Computed properties of Mg2Cd3S2Te3 (Imm2)

Mg2Cd3S2Te3 was derived from Cd5S2Te3 (Imm2; itself made from CdTe by substitution) by replacing 40% of the Cd by Zn in an ordered pattern, then replacing Zn by Mg.

How was it computed?
r2SCAN: meta-GGA DFT (our DFT code), gave the structure
HSE06: hybrid DFT (our DFT code), relaxed for itself
PBEsol: plane-wave DFT (our DFT code), relaxed for itself

Computing times, on virtual CPUs of a shared AMD EPYC server
Method | k-points | One run
r2SCAN (our DFT code) | 6×6×6 | 2.9 min on 1 CPU
PBEsol (our DFT code) | 6×6×6 | 1.8 min on 1 CPU
TASK (GPAW) | 6×6×6 | not given
HLE17 (VASP) | 6×6×6 | not given
HSE06 (our DFT code) | 4×4×4 | 66 s on 4 CPUs
PBE0-1/3 (VASP) | 4×4×4 | not given
One run is the wall time to compute the 10-atom cell from scratch, at fixed geometry with those k-points, plus any analysis of its bands, orbitals and charges, which differs between methods. Semilocal runs correct the energies, forces and stresses of HSE06 (our DFT code) for a coarse k-mesh, and a single run's time leaves them out.

Spin-orbit coupling is left out of the properties listed below, though the crystal holds Te. The formation energy's elemental references include the S8 molecule. The HSE06 k-mesh is coarse, which can put its gap about 0.05 eV off.

Where are the atoms?
data_Mg2Cd3S2Te3
_symmetry_space_group_name_H-M 'Imm2'
_symmetry_Int_Tables_number 44
_cell_length_a 4.415
_cell_length_b 22.155
_cell_length_c 6.161
_cell_angle_alpha 90
_cell_angle_beta 90
_cell_angle_gamma 90
loop_
_atom_site_label
_atom_site_fract_x
_atom_site_fract_y
_atom_site_fract_z
S1 0 0.204 0.7575
Mg1 0 0.1112 0.9729
Cd1 0 0.2917 0.0331
Cd2 0.5 0 0.4768
Te1 0 0.3908 0.7437
Te2 0 0 0.7589

What is known of its stability?
At 0 K, r2SCAN finds no imaginary vibration at the zone centre.

What does the calculation predict?
Property | r2SCAN | HSE06 | PBEsol
Band gap (eV) | 1.35 | 1.71 | 0.81
Formation energy (eV/atom) | −0.876 | −0.859 | −0.672
Volume per atom (Å³) | 30.14 | 30.19 | 29.45
Bulk modulus (GPa) | n/a | n/a | 45

In r2SCAN the gap is nearly direct; the valence edge is mainly Te p. PBE0-1/3 typically makes a semiconductor's gap 1.1 eV too wide. The hybrid PBE0-1/3 in the program VASP disagrees on the band gap, giving 2.85 eV. TASK in the program GPAW disagrees on the band gap, giving 2.28 eV.